Relaxed structures: B2NP

Films of B2NP with (11-20) faces were cut to different thicknesses. Each has the bulk's composition, and bare surfaces. Indices refer to the conventional cell of the ordered crystal (R3m). The in-plane lattice was held at the bulk's, and all atoms relaxed.

The (11-20) surface of B2NP (R3m), 4.4 Å film, relaxed in PBE (GPAW):
12
Lattice="5.1102 0.0003 0 -1.6632 4.7674 0 0 0 15.9143" pbc="T T F"
P 0.866 2.933 6.145
N 4.118 0.703 6.706
B 1.2 4.749 6.674
B 4.279 2.19 6.9
B 4.904 0.014 7.957
P 1.609 0.663 7.957
B 1.81 2.572 7.957
N 3.348 3.015 7.957
B 4.279 2.19 9.015
N 4.118 0.703 9.208
B 1.2 4.749 9.24
P 0.866 2.933 9.769

The (11-20) surface of B2NP (R3m), 5.8 Å film, relaxed in PBE (GPAW):
16
Lattice="5.1102 0.0003 0 -1.6632 4.7674 0 0 0 17.3714" pbc="T T F"
P 0.797 2.955 5.941
N 4.144 0.684 6.726
B 1.19 4.704 6.661
B 4.255 2.217 6.805
B 3.47 4.571 7.291
N 3.267 3.085 7.382
B 1.814 2.574 7.621
P 1.685 0.663 7.951
P 0.853 3.047 9.421
B 2.646 0.19 9.75
N 4.098 0.702 9.99
B 4.302 2.187 10.08
N 3.313 3.068 10.646
B 3.424 4.601 10.566
B 2.021 2.32 10.71
P 1.628 0.572 11.43

The (11-20) surface of B2NP (R3m), 7.3 Å film, relaxed in PBE (GPAW):
20
Lattice="5.1102 0.0003 0 -1.6632 4.7674 0 0 0 18.8285" pbc="T T F"
P 0.881 2.913 6.095
B 1.214 4.71 6.681
N 4.141 0.691 6.856
B 4.293 2.188 6.99
B 1.849 2.506 7.844
P 1.653 0.634 7.889
B 4.934 0.005 8.027
N 3.372 2.985 8.003
B 2.707 0.12 9.414
N 4.213 0.569 9.414
B 4.089 2.366 9.414
P 0.862 3.016 9.414
B 4.934 0.005 10.802
N 3.372 2.985 10.826
P 1.653 0.634 10.939
B 1.849 2.506 10.985
B 4.293 2.188 11.839
N 4.141 0.691 11.973
B 1.214 4.71 12.147
P 0.881 2.913 12.734

The (11-20) surface of B2NP (R3m), 8.7 Å film, relaxed in PBE (GPAW):
24
Lattice="5.1102 0.0003 0 -1.6632 4.7674 0 0 0 20.2857" pbc="T T F"
P 0.874 2.91 6.07
B 1.221 4.693 6.694
N 4.146 0.682 6.904
B 4.295 2.19 7.01
B 1.854 2.501 7.806
P 1.668 0.631 7.902
N 3.369 2.991 7.996
B 3.292 4.749 8.039
B 2.708 0.105 9.434
P 0.859 3.011 9.353
N 4.212 0.585 9.497
B 4.098 2.366 9.47
N 3.38 2.969 10.788
B 3.266 4.75 10.816
P 1.691 0.627 10.933
B 1.877 2.489 10.852
B 4.124 2.366 12.247
N 4.201 0.607 12.29
P 0.836 3.014 12.384
B 2.686 0.117 12.48
B 3.463 4.574 13.275
N 3.315 3.066 13.382
B 2.052 2.309 13.591
P 1.705 0.527 14.216
